Relaxed structures: Ba3Au

The outermost plane of Au on both faces of a (11-20) film of Ba3Au was replaced by Cu, Pd or Ag. The film has 24 atoms in its cell. They relaxed, at the in-plane lattice that an earlier step gave it.

A (11-20) film of Ba3Au, about 14 Å thick, relaxed in PBEsol:
24
Lattice="11.3446 -0.0016 0 -1.8618 7.7418 0 0 0 24.4921" pbc="T T F"
Au 5.672 -0.001 6.445
Ba 3.308 2.08 6.567
Ba 6.175 5.661 6.567
Ba -0.931 3.871 6.778
Ba 7.051 1.67 8.737
Au 4.741 3.87 8.701
Ba 2.432 6.07 8.737
Ba 0 0 8.985
Au 5.672 -0.001 11.077
Ba 3.352 2.19 11.059
Ba -0.931 3.871 11.081
Ba 6.13 5.55 11.059
Ba 0 0 13.411
Ba 7.061 1.679 13.433
Au 4.741 3.87 13.415
Ba 2.421 6.061 13.433
Ba -0.931 3.871 15.507
Au 5.672 -0.001 15.791
Ba 3.363 2.199 15.755
Ba 6.12 5.541 15.755
Ba 0 0 17.714
Ba 7.105 1.79 17.925
Ba 2.377 5.951 17.925
Au 4.741 3.87 18.047

A (11-20) film of Ba3Au, about 14 Å thick, relaxed in r2SCAN:
24
Lattice="11.3446 -0.0016 0 -1.8618 7.7418 0 0 0 24.4921" pbc="T T F"
Au 5.672 -0.001 6.236
Ba 3.286 2.078 6.329
Ba 6.197 5.662 6.329
Ba -0.931 3.871 6.452
Au 4.741 3.87 8.549
Ba 7.062 1.673 8.607
Ba 2.421 6.067 8.607
Ba 0 0 8.843
Au 5.672 -0.001 11.036
Ba 3.34 2.201 11.005
Ba -0.931 3.871 11.007
Ba 6.143 5.539 11.005
Ba 0 0 13.485
Ba 7.074 1.668 13.487
Au 4.741 3.87 13.456
Ba 2.409 6.072 13.487
Ba -0.931 3.871 15.649
Au 5.672 -0.001 15.943
Ba 3.352 2.196 15.885
Ba 6.131 5.544 15.885
Ba 0 0 18.04
Ba 7.128 1.791 18.163
Ba 2.355 5.949 18.163
Au 4.741 3.87 18.256

A (11-20) film of Ba3Au, about 14 Å thick, with Cu for the outermost Au, relaxed in PBEsol:
24
Lattice="11.3446 -0.0016 0 -1.8618 7.7418 0 0 0 24.6019" pbc="T T F"
Cu 5.672 -0.001 6.545
Ba 3.319 2.056 6.642
Ba 6.164 5.685 6.642
Ba -0.931 3.871 6.831
Ba 7.045 1.665 8.787
Au 4.741 3.87 8.759
Ba 2.438 6.076 8.787
Ba 0 0 9.043
Au 5.672 -0.001 11.126
Ba 3.351 2.192 11.12
Ba -0.931 3.871 11.129
Ba 6.132 5.548 11.12
Ba 0 0 13.473
Ba 7.063 1.677 13.482
Au 4.741 3.87 13.475
Ba 2.42 6.063 13.482
Ba -0.931 3.871 15.559
Au 5.672 -0.001 15.843
Ba 3.369 2.205 15.815
Ba 6.114 5.535 15.815
Ba 0 0 17.771
Ba 7.095 1.814 17.96
Ba 2.388 5.927 17.96
Cu 4.741 3.87 18.057

A (11-20) film of Ba3Au, about 14 Å thick, with Cu for the outermost Au, relaxed in r2SCAN:
24
Lattice="11.3446 -0.0016 0 -1.8618 7.7418 0 0 0 24.6019" pbc="T T F"
Cu 5.672 -0.001 6.345
Ba 3.304 2.048 6.393
Ba 6.178 5.692 6.393
Ba -0.931 3.871 6.504
Au 4.741 3.87 8.604
Ba 7.055 1.671 8.66
Ba 2.428 6.069 8.66
Ba 0 0 8.902
Au 5.672 -0.001 11.091
Ba 3.338 2.203 11.064
Ba -0.931 3.871 11.055
Ba 6.145 5.537 11.064
Ba 0 0 13.546
Ba 7.076 1.666 13.538
Au 4.741 3.87 13.511
Ba 2.407 6.074 13.538
Ba -0.931 3.871 15.7
Ba 3.359 2.198 15.942
Ba 6.124 5.542 15.942
Au 5.672 -0.001 15.998
Ba 0 0 18.098
Ba 7.109 1.821 18.209
Ba 2.374 5.919 18.209
Cu 4.741 3.87 18.257

A (11-20) film of Ba3Au, about 14 Å thick, with Pd for the outermost Au, relaxed in PBEsol:
24
Lattice="11.3446 -0.0016 0 -1.8618 7.7418 0 0 0 24.6019" pbc="T T F"
Ba 3.452 1.921 6.559
Ba 6.031 5.819 6.559
Pd 5.672 -0.001 6.838
Ba -0.931 3.871 6.853
Au 4.741 3.87 8.699
Ba 7.069 1.701 8.863
Ba 2.414 6.039 8.863
Ba 0 0 9.039
Ba 3.346 2.193 11.081
Ba 6.137 5.548 11.081
Au 5.672 -0.001 11.191
Ba -0.931 3.871 11.166
Ba 0 0 13.436
Au 4.741 3.87 13.411
Ba 7.068 1.677 13.521
Ba 2.415 6.063 13.521
Ba -0.931 3.871 15.563
Ba 3.345 2.168 15.739
Ba 6.138 5.572 15.739
Au 5.672 -0.001 15.903
Ba 0 0 17.749
Pd 4.741 3.87 17.764
Ba 6.962 1.948 18.043
Ba 2.521 5.792 18.043

A (11-20) film of Ba3Au, about 14 Å thick, with Pd for the outermost Au, relaxed in r2SCAN:
24
Lattice="11.3446 -0.0016 0 -1.8618 7.7418 0 0 0 24.6019" pbc="T T F"
Ba 3.428 1.905 6.294
Ba 6.055 5.835 6.294
Pd 5.672 -0.001 6.614
Ba -0.931 3.871 6.557
Au 4.741 3.87 8.531
Ba 7.068 1.702 8.716
Ba 2.415 6.038 8.716
Ba 0 0 8.907
Ba 3.336 2.21 11.03
Ba 6.147 5.53 11.03
Au 5.672 -0.001 11.144
Ba -0.931 3.871 11.099
Ba 0 0 13.502
Au 4.741 3.87 13.458
Ba 7.077 1.659 13.572
Ba 2.405 6.081 13.572
Ba -0.931 3.871 15.695
Ba 3.346 2.167 15.886
Ba 6.137 5.573 15.886
Au 5.672 -0.001 16.071
Ba 0 0 18.045
Pd 4.741 3.87 17.988
Ba 6.986 1.964 18.308
Ba 2.497 5.776 18.308

A (11-20) film of Ba3Au, about 14 Å thick, with Ag for the outermost Au, relaxed in PBEsol:
24
Lattice="11.3446 -0.0016 0 -1.8618 7.7418 0 0 0 24.6019" pbc="T T F"
Ag 5.672 -0.001 6.287
Ba 3.238 2.144 6.67
Ba 6.245 5.596 6.67
Ba -0.931 3.871 6.821
Ba 7.048 1.662 8.777
Au 4.741 3.87 8.787
Ba 2.435 6.078 8.777
Ba 0 0 9.051
Au 5.672 -0.001 11.11
Ba 3.347 2.187 11.137
Ba -0.931 3.871 11.113
Ba 6.136 5.554 11.137
Ba 0 0 13.489
Ba 7.067 1.683 13.465
Au 4.741 3.87 13.492
Ba 2.416 6.058 13.465
Ba -0.931 3.871 15.551
Au 5.672 -0.001 15.815
Ba 3.366 2.208 15.825
Ba 6.117 5.533 15.825
Ba 0 0 17.781
Ba 7.176 1.725 17.932
Ba 2.307 6.015 17.932
Ag 4.741 3.87 18.315

A (11-20) film of Ba3Au, about 14 Å thick, with Ag for the outermost Au, relaxed in r2SCAN:
24
Lattice="11.3446 -0.0016 0 -1.8618 7.7418 0 0 0 24.6019" pbc="T T F"
Ag 5.672 -0.001 6.06
Ba 3.216 2.14 6.434
Ba 6.267 5.6 6.434
Ba -0.931 3.871 6.496
Ba 7.052 1.662 8.645
Au 4.741 3.87 8.633
Ba 2.43 6.078 8.645
Ba 0 0 8.916
Ba -0.931 3.871 11.031
Au 5.672 -0.001 11.074
Ba 3.333 2.198 11.08
Ba 6.149 5.542 11.08
Ba 7.08 1.671 13.522
Au 4.741 3.87 13.528
Ba 2.403 6.069 13.522
Ba 0 0 13.571
Ba -0.931 3.871 15.686
Au 5.672 -0.001 15.968
Ba 3.361 2.207 15.957
Ba 6.122 5.533 15.957
Ba 0 0 18.106
Ba 7.198 1.729 18.168
Ba 2.285 6.011 18.168
Ag 4.741 3.87 18.542
